Crystal record: Ta6ZrSiC4 (P-6m2)

This crystal was modelled from Ta6AlSiC4 (P-6m2; itself made from Ta3AlC2 by substitution) by replacing Al by Zr.

How was it computed?
Structure relaxed by PBE in the program VASP. Relaxed separately: the machine-learned potential MACE-MPA-0.

Computing times, on virtual CPUs of a shared server
Method | k-points | One run
PBE (VASP) | 13×13×2 | 3.6 min on 2 CPUs
MACE-MPA-0 | n/a | under 1 s on 1 CPU
One run is the wall time to compute the 12-atom cell from scratch, at fixed geometry with those k-points, plus any analysis of its bands, orbitals and charges, which differs between methods.

The density of states is a broadened average over interpolated bands, and can be 20% or more from the value at the Fermi level itself. The formation energy's elemental references include diamond-cubic C.

Where are the atoms?
Hexagonal, P-6m2 (No. 187), with a = 3.143 Å, c = 19.328 Å
C 2i (2/3, 1/3, 0.1662), 2h (1/3, 2/3, 0.3023)
Zr 1b (0, 0, 1/2)
Si 1a (0, 0, 0)
Ta 2h (1/3, 2/3, 0.1020), 2i (2/3, 1/3, 0.3656), 2g (0, 0, 0.2347)

What does the calculation predict?
Formation energy (eV/atom): PBE gives −0.524, MACE-MPA-0 gives −0.524
Volume per atom (Å³): PBE gives 13.78, MACE-MPA-0 gives 13.53
Bulk modulus (GPa): MACE-MPA-0 gives 243
Density of states within 0.4 eV of E_F (states/eV per atom): PBE gives 0.54

It has no band gap in PBE.

What is known of its stability?
At 0 K, MACE-MPA-0 finds no imaginary vibration in a supercell of 48 atoms.